Relaxed structures: TiCo2Al2

In TiCo2Al2, one Al atom in 10 was replaced by Sn or Pb. All runs used one cell of 25 atoms, in which the atoms and the lattice relaxed.

TiCo2Al2 (I4/mmm), spin-polarized, relaxed in PBEsol:
{"group": "I4/mmm", "cell": {"a": 2.749, "c": 17.192}, "sites": [["Al", "4e", 0, 0, 0.3803], ["Co", "4e", 0, 0, 0.2092], ["Ti", "2a", 0, 0, 0]]}

Sn substituting for Al in TiCo2Al2 (I4/mmm), 1 in 10, spin-polarized, relaxed in PBEsol:
{"group": "I4", "cell": {"a": 6.201, "c": 17.222}, "sites": [["Al", "2a", 0, 0, 0.9803], ["Al", "8c", 0.0914, 0.7024, 0.7201], ["Al", "8c", 0.0996, 0.7007, 0.4796], ["Co", "2a", 0, 0, 0.3913], ["Co", "2a", 0, 0, 0.8107], ["Co", "8c", 0.1004, 0.7009, 0.8923], ["Co", "8c", 0.1013, 0.6957, 0.3118], ["Sn", "2a", 0, 0, 0.2153], ["Ti", "2a", 0, 0, 0.5998], ["Ti", "8c", 0.1019, 0.6958, 0.0968]]}

Pb substituting for Al in TiCo2Al2 (I4/mmm), 1 in 10, spin-polarized, relaxed in PBEsol:
{"group": "I4", "cell": {"a": 6.216, "c": 17.295}, "sites": [["Al", "2a", 0, 0, 0.9804], ["Al", "8c", 0.0873, 0.7031, 0.7204], ["Al", "8c", 0.0995, 0.7011, 0.4793], ["Co", "2a", 0, 0, 0.3915], ["Co", "2a", 0, 0, 0.8113], ["Co", "8c", 0.1005, 0.7014, 0.8931], ["Co", "8c", 0.1018, 0.694, 0.3131], ["Pb", "2a", 0, 0, 0.2131], ["Ti", "2a", 0, 0, 0.5998], ["Ti", "8c", 0.1029, 0.6934, 0.095]]}
